Relaxed structures: YScC

A uniaxial stress strained YScC along [010]. Positive strain is tensile. Indices refer to the conventional cell of the ordered crystal (P2/m). On the hexagonal axes of the simpler crystal in which Y and Sc aren't told apart, [010] is of the type <11-20>. The atoms and the rest of the lattice relaxed, so that the only stress is the imposed one.

YScC (P2/m), relaxed in AM05 (VASP):
{"group": "P2/m", "cell": {"a": 5.917, "b": 3.444, "c": 6.078, "beta": 105.78}, "sites": [["C", "1a", 0, 0, 0], ["C", "1e", 0.5, 0.5, 0], ["Sc", "2n", 0.2239, 0.5, 0.1951], ["Y", "2m", 0.2698, 0, 0.7584]]}

YScC (P2/m), relaxed in HISS+SOC (our DFT code):
{"group": "P2/m", "cell": {"a": 5.984, "b": 3.495, "c": 6.075, "beta": 106.62}, "sites": [["C", "1a", 0, 0, 0], ["C", "1e", 0.5, 0.5, 0], ["Sc", "2n", 0.2268, 0.5, 0.1948], ["Y", "2m", 0.2673, 0, 0.7544]]}

YScC (P2/m), +0.8% uniaxial strain along [010], relaxed in r2SCAN (our DFT code):
{"group": "P2/m", "cell": {"a": 5.973, "b": 3.519, "c": 6.095, "beta": 105.84}, "sites": [["C", "1a", 0, 0, 0], ["C", "1e", 0.5, 0.5, 0], ["Sc", "2n", 0.2236, 0.5, 0.1939], ["Y", "2m", 0.27, 0, 0.7559]]}

YScC (P2/m), +0.8% uniaxial strain along [010], relaxed in PBEsol (our DFT code):
{"group": "P2/m", "cell": {"a": 5.9, "b": 3.469, "c": 6.055, "beta": 105.73}, "sites": [["C", "1a", 0, 0, 0], ["C", "1e", 0.5, 0.5, 0], ["Sc", "2n", 0.2233, 0.5, 0.1946], ["Y", "2m", 0.2704, 0, 0.7574]]}

YScC (P2/m), +0.8% uniaxial strain along [010], relaxed in AM05 (VASP):
{"group": "P2/m", "cell": {"a": 5.903, "b": 3.471, "c": 6.071, "beta": 105.83}, "sites": [["C", "1a", 0, 0, 0], ["C", "1e", 0.5, 0.5, 0], ["Sc", "2n", 0.2238, 0.5, 0.195], ["Y", "2m", 0.27, 0, 0.7583]]}

YScC (P2/m), +0.8% uniaxial strain along [010], relaxed in HSE06 (our DFT code):
{"group": "P2/m", "cell": {"a": 5.972, "b": 3.52, "c": 6.067, "beta": 106.17}, "sites": [["C", "1a", 0, 0, 0], ["C", "1e", 0.5, 0.5, 0], ["Sc", "2n", 0.2249, 0.5, 0.1947], ["Y", "2m", 0.2688, 0, 0.7543]]}

YScC (P2/m), +0.8% uniaxial strain along [010], relaxed in HISS+SOC (our DFT code):
{"group": "P2/m", "cell": {"a": 5.973, "b": 3.522, "c": 6.064, "beta": 106.49}, "sites": [["C", "1a", 0, 0, 0], ["C", "1e", 0.5, 0.5, 0], ["Sc", "2n", 0.2264, 0.5, 0.1947], ["Y", "2m", 0.2679, 0, 0.7545]]}

YScC (P2/m), +1.6% uniaxial strain along [010], relaxed in r2SCAN (our DFT code):
{"group": "P2/m", "cell": {"a": 5.959, "b": 3.547, "c": 6.085, "beta": 105.8}, "sites": [["C", "1a", 0, 0, 0], ["C", "1e", 0.5, 0.5, 0], ["Sc", "2n", 0.2234, 0.5, 0.1939], ["Y", "2m", 0.2704, 0, 0.7559]]}

YScC (P2/m), +1.6% uniaxial strain along [010], relaxed in PBEsol (our DFT code):
{"group": "P2/m", "cell": {"a": 5.885, "b": 3.496, "c": 6.047, "beta": 105.78}, "sites": [["C", "1a", 0, 0, 0], ["C", "1e", 0.5, 0.5, 0], ["Sc", "2n", 0.2232, 0.5, 0.1946], ["Y", "2m", 0.2705, 0, 0.7574]]}

YScC (P2/m), +1.6% uniaxial strain along [010], relaxed in AM05 (VASP):
{"group": "P2/m", "cell": {"a": 5.887, "b": 3.499, "c": 6.063, "beta": 105.86}, "sites": [["C", "1a", 0, 0, 0], ["C", "1e", 0.5, 0.5, 0], ["Sc", "2n", 0.2236, 0.5, 0.195], ["Y", "2m", 0.2702, 0, 0.7583]]}

YScC (P2/m), +1.6% uniaxial strain along [010], relaxed in HSE06 (our DFT code):
{"group": "P2/m", "cell": {"a": 5.96, "b": 3.548, "c": 6.055, "beta": 106.07}, "sites": [["C", "1a", 0, 0, 0], ["C", "1e", 0.5, 0.5, 0], ["Sc", "2n", 0.2245, 0.5, 0.1947], ["Y", "2m", 0.2694, 0, 0.7542]]}

YScC (P2/m), +1.6% uniaxial strain along [010], relaxed in HISS+SOC (our DFT code):
{"group": "P2/m", "cell": {"a": 5.961, "b": 3.55, "c": 6.054, "beta": 106.36}, "sites": [["C", "1a", 0, 0, 0], ["C", "1e", 0.5, 0.5, 0], ["Sc", "2n", 0.2261, 0.5, 0.1946], ["Y", "2m", 0.2685, 0, 0.7545]]}

YScC (P2/m), +2.4% uniaxial strain along [010], relaxed in r2SCAN (our DFT code):
{"group": "P2/m", "cell": {"a": 5.945, "b": 3.575, "c": 6.075, "beta": 105.75}, "sites": [["C", "1a", 0, 0, 0], ["C", "1e", 0.5, 0.5, 0], ["Sc", "2n", 0.2232, 0.5, 0.1939], ["Y", "2m", 0.2708, 0, 0.7558]]}

YScC (P2/m), +2.4% uniaxial strain along [010], relaxed in PBEsol (our DFT code):
{"group": "P2/m", "cell": {"a": 5.869, "b": 3.524, "c": 6.04, "beta": 105.82}, "sites": [["C", "1a", 0, 0, 0], ["C", "1e", 0.5, 0.5, 0], ["Sc", "2n", 0.2231, 0.5, 0.1946], ["Y", "2m", 0.2708, 0, 0.7574]]}

YScC (P2/m), +2.4% uniaxial strain along [010], relaxed in AM05 (VASP):
{"group": "P2/m", "cell": {"a": 5.872, "b": 3.527, "c": 6.055, "beta": 105.87}, "sites": [["C", "1a", 0, 0, 0], ["C", "1e", 0.5, 0.5, 0], ["Sc", "2n", 0.2234, 0.5, 0.195], ["Y", "2m", 0.2705, 0, 0.7583]]}

YScC (P2/m), +2.4% uniaxial strain along [010], relaxed in HSE06 (our DFT code):
{"group": "P2/m", "cell": {"a": 5.947, "b": 3.576, "c": 6.044, "beta": 105.95}, "sites": [["C", "1a", 0, 0, 0], ["C", "1e", 0.5, 0.5, 0], ["Sc", "2n", 0.2242, 0.5, 0.1946], ["Y", "2m", 0.27, 0, 0.7542]]}

YScC (P2/m), +2.4% uniaxial strain along [010], relaxed in HISS+SOC (our DFT code):
{"group": "P2/m", "cell": {"a": 5.949, "b": 3.578, "c": 6.038, "beta": 106.16}, "sites": [["C", "1a", 0, 0, 0], ["C", "1e", 0.5, 0.5, 0], ["Sc", "2n", 0.2254, 0.5, 0.1946], ["Y", "2m", 0.2694, 0, 0.7544]]}

YScC (P2/m), +2.4% uniaxial strain along [010], other dimensions held, relaxed in r2SCAN (our DFT code):
{"group": "P2/m", "cell": {"a": 5.986, "b": 3.575, "c": 6.104, "beta": 105.83}, "sites": [["C", "1a", 0, 0, 0], ["C", "1e", 0.5, 0.5, 0], ["Sc", "2n", 0.2233, 0.5, 0.1929], ["Y", "2m", 0.2704, 0, 0.7569]]}

YScC (P2/m), +2.4% uniaxial strain along [010], other dimensions held, relaxed in PBEsol (our DFT code):
{"group": "P2/m", "cell": {"a": 5.915, "b": 3.524, "c": 6.063, "beta": 105.69}, "sites": [["C", "1a", 0, 0, 0], ["C", "1e", 0.5, 0.5, 0], ["Sc", "2n", 0.2226, 0.5, 0.1934], ["Y", "2m", 0.2711, 0, 0.7585]]}

YScC (P2/m), +2.4% uniaxial strain along [010], other dimensions held, relaxed in AM05 (VASP):
{"group": "P2/m", "cell": {"a": 5.918, "b": 3.527, "c": 6.077, "beta": 105.76}, "sites": [["C", "1a", 0, 0, 0], ["C", "1e", 0.5, 0.5, 0], ["Sc", "2n", 0.2229, 0.5, 0.1938], ["Y", "2m", 0.2709, 0, 0.7594]]}

YScC (P2/m), +2.4% uniaxial strain along [010], other dimensions held, relaxed in HSE06 (our DFT code):
{"group": "P2/m", "cell": {"a": 5.979, "b": 3.576, "c": 6.076, "beta": 106.15}, "sites": [["C", "1a", 0, 0, 0], ["C", "1e", 0.5, 0.5, 0], ["Sc", "2n", 0.2247, 0.5, 0.1939], ["Y", "2m", 0.2692, 0, 0.7552]]}

YScC (P2/m), +2.4% uniaxial strain along [010], other dimensions held, relaxed in HISS+SOC (our DFT code):
{"group": "P2/m", "cell": {"a": 5.985, "b": 3.578, "c": 6.072, "beta": 106.51}, "sites": [["C", "1a", 0, 0, 0], ["C", "1e", 0.5, 0.5, 0], ["Sc", "2n", 0.2264, 0.5, 0.1939], ["Y", "2m", 0.2682, 0, 0.7554]]}
